Relaxed structures: SnGe5SeTe5

A uniaxial stress strained SnGe5SeTe5 along [001]. Positive strain is tensile. Indices refer to the conventional cell of the ordered crystal (Cm). The atoms and the rest of the lattice relaxed, so that the only stress is the imposed one.

SnGe5SeTe5 (Cm), relaxed in PBEsol (GPAW):
{"group": "Cm", "cell": {"a": 22.114, "b": 4.162, "c": 7.229, "beta": 109.02}, "sites": [["Ge", "2a", 0.0101, 0, 0.0248], ["Ge", "2a", 0.17, 0.5, 0.3391], ["Ge", "2a", 0.1723, 0, 0.8385], ["Ge", "2a", 0.3363, 0, 0.6658], ["Ge", "2a", 0.3376, 0.5, 0.1707], ["Se", "2a", 0.0811, 0, 0.401], ["Sn", "2a", 0.0088, 0.5, 0.4935], ["Te", "2a", 0.0803, 0.5, 0.9266], ["Te", "2a", 0.2421, 0, 0.2427], ["Te", "2a", 0.244, 0.5, 0.7473], ["Te", "2a", 0.4081, 0, 0.0694], ["Te", "2a", 0.4094, 0.5, 0.5806]]}

SnGe5SeTe5 (Cm), -3% uniaxial strain along [001], relaxed in r2SCAN (VASP):
{"group": "Cm", "cell": {"a": 23.497, "b": 4.227, "c": 7.051, "beta": 105.9}, "sites": [["Ge", "2a", 0.0157, 0, 0.0312], ["Ge", "2a", 0.1742, 0.5, 0.3463], ["Ge", "2a", 0.1767, 0, 0.8443], ["Ge", "2a", 0.3396, 0, 0.6729], ["Ge", "2a", 0.3413, 0.5, 0.1731], ["Se", "2a", 0.0739, 0, 0.3952], ["Sn", "2a", 0.0091, 0.5, 0.4988], ["Te", "2a", 0.0793, 0.5, 0.9214], ["Te", "2a", 0.2382, 0, 0.2385], ["Te", "2a", 0.2421, 0.5, 0.7424], ["Te", "2a", 0.4048, 0.5, 0.571], ["Te", "2a", 0.4051, 0, 0.0651]]}

SnGe5SeTe5 (Cm), -3% uniaxial strain along [001], relaxed in PBEsol (GPAW):
{"group": "Cm", "cell": {"a": 22.184, "b": 4.191, "c": 7.01, "beta": 107.27}, "sites": [["Ge", "2a", 0.0108, 0, 0.0265], ["Ge", "2a", 0.1703, 0.5, 0.342], ["Ge", "2a", 0.1724, 0, 0.8375], ["Ge", "2a", 0.336, 0, 0.6665], ["Ge", "2a", 0.3381, 0.5, 0.1718], ["Se", "2a", 0.0808, 0, 0.4023], ["Sn", "2a", 0.0084, 0.5, 0.4948], ["Te", "2a", 0.0807, 0.5, 0.9247], ["Te", "2a", 0.2414, 0, 0.2411], ["Te", "2a", 0.2443, 0.5, 0.746], ["Te", "2a", 0.4077, 0, 0.0673], ["Te", "2a", 0.4091, 0.5, 0.5796]]}

SnGe5SeTe5 (Cm), -1.5% uniaxial strain along [001], relaxed in r2SCAN (VASP):
{"group": "Cm", "cell": {"a": 23.385, "b": 4.212, "c": 7.159, "beta": 106.89}, "sites": [["Ge", "2a", 0.0151, 0, 0.0308], ["Ge", "2a", 0.1741, 0.5, 0.344], ["Ge", "2a", 0.1765, 0, 0.8448], ["Ge", "2a", 0.3396, 0, 0.6728], ["Ge", "2a", 0.3411, 0.5, 0.1723], ["Se", "2a", 0.0744, 0, 0.3949], ["Sn", "2a", 0.0093, 0.5, 0.4976], ["Te", "2a", 0.079, 0.5, 0.9226], ["Te", "2a", 0.2389, 0, 0.2393], ["Te", "2a", 0.2418, 0.5, 0.7429], ["Te", "2a", 0.405, 0.5, 0.5716], ["Te", "2a", 0.4054, 0, 0.0664]]}

SnGe5SeTe5 (Cm), -1.5% uniaxial strain along [001], relaxed in PBEsol (GPAW):
{"group": "Cm", "cell": {"a": 22.142, "b": 4.177, "c": 7.118, "beta": 108.14}, "sites": [["Ge", "2a", 0.0104, 0, 0.0257], ["Ge", "2a", 0.1702, 0.5, 0.3407], ["Ge", "2a", 0.1723, 0, 0.8381], ["Ge", "2a", 0.3361, 0, 0.6664], ["Ge", "2a", 0.3378, 0.5, 0.1714], ["Se", "2a", 0.081, 0, 0.4015], ["Sn", "2a", 0.0086, 0.5, 0.4943], ["Te", "2a", 0.0805, 0.5, 0.9255], ["Te", "2a", 0.2418, 0, 0.2418], ["Te", "2a", 0.2441, 0.5, 0.7464], ["Te", "2a", 0.4079, 0, 0.0683], ["Te", "2a", 0.4092, 0.5, 0.5799]]}

SnGe5SeTe5 (Cm), +1.5% uniaxial strain along [001], relaxed in r2SCAN (VASP):
{"group": "Cm", "cell": {"a": 23.179, "b": 4.18, "c": 7.377, "beta": 108.2}, "sites": [["Ge", "2a", 0.0142, 0, 0.9988], ["Ge", "2a", 0.1736, 0.5, 0.0083], ["Ge", "2a", 0.1765, 0, 0.5071], ["Ge", "2a", 0.3398, 0, 0.0098], ["Ge", "2a", 0.3406, 0.5, 0.5117], ["Se", "2a", 0.0749, 0, 0.7551], ["Sn", "2a", 0.0097, 0.5, 0.525], ["Te", "2a", 0.0784, 0.5, 0.2303], ["Te", "2a", 0.2397, 0, 0.2375], ["Te", "2a", 0.2413, 0.5, 0.7368], ["Te", "2a", 0.4054, 0.5, 0.2374], ["Te", "2a", 0.4057, 0, 0.7422]]}

SnGe5SeTe5 (Cm), +1.5% uniaxial strain along [001], relaxed in PBEsol (GPAW):
{"group": "Cm", "cell": {"a": 21.974, "b": 4.148, "c": 7.335, "beta": 108.94}, "sites": [["Ge", "2a", 0.0096, 0, 0.9961], ["Ge", "2a", 0.1698, 0.5, 0.0032], ["Ge", "2a", 0.1722, 0, 0.5072], ["Ge", "2a", 0.3364, 0, 0.0094], ["Ge", "2a", 0.3374, 0.5, 0.5058], ["Se", "2a", 0.0813, 0, 0.7606], ["Sn", "2a", 0.0091, 0.5, 0.5264], ["Te", "2a", 0.08, 0.5, 0.2311], ["Te", "2a", 0.2424, 0, 0.2406], ["Te", "2a", 0.2439, 0.5, 0.7381], ["Te", "2a", 0.4081, 0, 0.7449], ["Te", "2a", 0.4097, 0.5, 0.2366]]}

SnGe5SeTe5 (Cm), +3% uniaxial strain along [001], relaxed in r2SCAN (VASP) (doubtful: the cells may differ in a second way, such as a distortion that only some of them made, so their differences needn't come from the stated change):
{"group": "Cm", "cell": {"a": 22.094, "b": 4.209, "c": 7.487, "beta": 108.41}, "sites": [["Ge", "2a", 0.0016, 0, 0.0212], ["Ge", "2a", 0.1665, 0, 0.5315], ["Ge", "2a", 0.1717, 0.5, 0.0175], ["Ge", "2a", 0.3347, 0.5, 0.5267], ["Ge", "2a", 0.3351, 0, 0.0201], ["Se", "2a", 0.0873, 0, 0.7283], ["Sn", "2a", 0.0105, 0.5, 0.5289], ["Te", "2a", 0.0798, 0.5, 0.2182], ["Te", "2a", 0.2452, 0.5, 0.7287], ["Te", "2a", 0.2455, 0, 0.2249], ["Te", "2a", 0.4093, 0, 0.7314], ["Te", "2a", 0.4128, 0.5, 0.2227]]}

SnGe5SeTe5 (Cm), +3% uniaxial strain along [001], relaxed in PBEsol (GPAW) (doubtful: the cells may differ in a second way, such as a distortion that only some of them made, so their differences needn't come from the stated change):
{"group": "Cm", "cell": {"a": 21.629, "b": 4.16, "c": 7.444, "beta": 109.2}, "sites": [["Ge", "2a", 0.0014, 0, 0.0148], ["Ge", "2a", 0.1652, 0, 0.5265], ["Ge", "2a", 0.1691, 0.5, 0.0098], ["Ge", "2a", 0.3331, 0, 0.015], ["Ge", "2a", 0.3336, 0.5, 0.5179], ["Se", "2a", 0.0886, 0, 0.7401], ["Sn", "2a", 0.0088, 0.5, 0.5278], ["Te", "2a", 0.0822, 0.5, 0.2236], ["Te", "2a", 0.2463, 0, 0.2303], ["Te", "2a", 0.2468, 0.5, 0.7318], ["Te", "2a", 0.4111, 0, 0.7371], ["Te", "2a", 0.4138, 0.5, 0.2253]]}

SnGe5SeTe5 (Cm), +3% uniaxial strain along [001], other dimensions held, relaxed in r2SCAN (VASP):
{"group": "Cm", "cell": {"a": 23.372, "b": 4.196, "c": 7.486, "beta": 108.32}, "sites": [["Ge", "2a", 0.0149, 0, 0.0315], ["Ge", "2a", 0.1739, 0.5, 0.3395], ["Ge", "2a", 0.1774, 0, 0.8506], ["Ge", "2a", 0.3405, 0, 0.6736], ["Ge", "2a", 0.341, 0.5, 0.1714], ["Se", "2a", 0.0739, 0, 0.3902], ["Sn", "2a", 0.01, 0.5, 0.4947], ["Te", "2a", 0.0782, 0.5, 0.9255], ["Te", "2a", 0.2395, 0, 0.2409], ["Te", "2a", 0.2406, 0.5, 0.7438], ["Te", "2a", 0.4044, 0.5, 0.5695], ["Te", "2a", 0.4056, 0, 0.0689]]}

SnGe5SeTe5 (Cm), +3% uniaxial strain along [001], other dimensions held, relaxed in PBEsol (GPAW):
{"group": "Cm", "cell": {"a": 22.187, "b": 4.163, "c": 7.444, "beta": 109.53}, "sites": [["Ge", "2a", 0.0108, 0, 0.0276], ["Ge", "2a", 0.1698, 0.5, 0.3372], ["Ge", "2a", 0.1739, 0, 0.8472], ["Ge", "2a", 0.3371, 0, 0.6688], ["Ge", "2a", 0.3379, 0.5, 0.1706], ["Se", "2a", 0.0799, 0, 0.3943], ["Sn", "2a", 0.009, 0.5, 0.4929], ["Te", "2a", 0.0799, 0.5, 0.9266], ["Te", "2a", 0.2423, 0, 0.2434], ["Te", "2a", 0.243, 0.5, 0.746], ["Te", "2a", 0.408, 0, 0.0697], ["Te", "2a", 0.4083, 0.5, 0.5758]]}
